Crystal record: ScNbC2 (P63/mmc)

The starting structure is a calculated one from the Alexandria database (agm002202013).

Method
r2SCAN: meta-GGA DFT (our DFT code), gave the structure
PBEsol: plane-wave DFT (our DFT code), relaxed for itself
PET-MAD-S 1.6: machine-learned potential, relaxed for itself

Computing times, on virtual CPUs of a shared AMD EPYC server
Method | k-points | One run
r2SCAN (our DFT code) | 14×14×4 | 42 s on 1 CPU
r2SCAN (GPAW) | 14×14×4 | not given
PBEsol (our DFT code) | 14×14×4 | 29 s on 1 CPU
r2SCAN+rVV10 (our DFT code) | 14×14×4 | 51 s on 1 CPU
HSE06 (our DFT code) | 13×13×4 | 1.7 min on 8 CPUs
HSE03 (our DFT code) | 13×13×4 | 87 s on 8 CPUs
PET-MAD-S 1.6 | n/a | under 1 s on 1 CPU
PBEsol+DMFT (w2dynamics) | 12×12×4 | not given
One run is the wall time to compute the 8-atom cell from scratch, at fixed geometry with those k-points, plus any analysis of its bands, orbitals and charges, which differs between methods. DMFT's k-points and times are for primitive cells, which can have fewer atoms, and one run covers its bands and all the iterations of its loop.

The formation energy's elemental references include diamond-cubic C. The density of states is a broadened average over interpolated bands, and can be 20% or more from the value at the Fermi level itself.

Properties
Property | r2SCAN | PBEsol | PET-MAD-S 1.6
Formation energy (eV/atom) | −0.697 | −0.598 | −0.667
Volume per atom (Å³) | 11.77 | 11.48 | 11.85
Bulk modulus (GPa) | n/a | 236 | 210
Density of states at E_F (states/eV per atom) | 0.17 | 0.17 | n/a
Shear modulus (GPa) | n/a | 147 | 114
Debye temperature from elasticity (K) | n/a | 733 | 652
Highest phonon at Γ (cm⁻¹) | n/a | 625 | 626

It has no band gap in r2SCAN, and the states at the Fermi level are mainly Nb d and C p. It has none in HSE06 or HSE03 either. Dynamical mean-field theory (PBEsol+DMFT in w2dynamics; U = 3 eV and J = 0.48 eV on Nb d) describes the paramagnet at 600 K. Such results depend on U and J. The paramagnet is a Fermi liquid. It has a mass enhancement of 1.0 and no large unscreened d moment.

Stability
At 0 K, PBEsol finds no imaginary vibration at the zone centre.

Structure
The crystal is hexagonal (P63/mmc). Its primitive cell in POSCAR format:
ScNbC2
1.0
3.2281 0 0
-1.614 2.7956 0
0 0 10.4376
C Sc Nb
4 2 2
Direct
0.3333 0.6667 0.6315
0.6667 0.3333 0.3685
0.6667 0.3333 0.1315
0.3333 0.6667 0.8685
0 0 0
0 0 0.5
0.3333 0.6667 0.25
0.6667 0.3333 0.75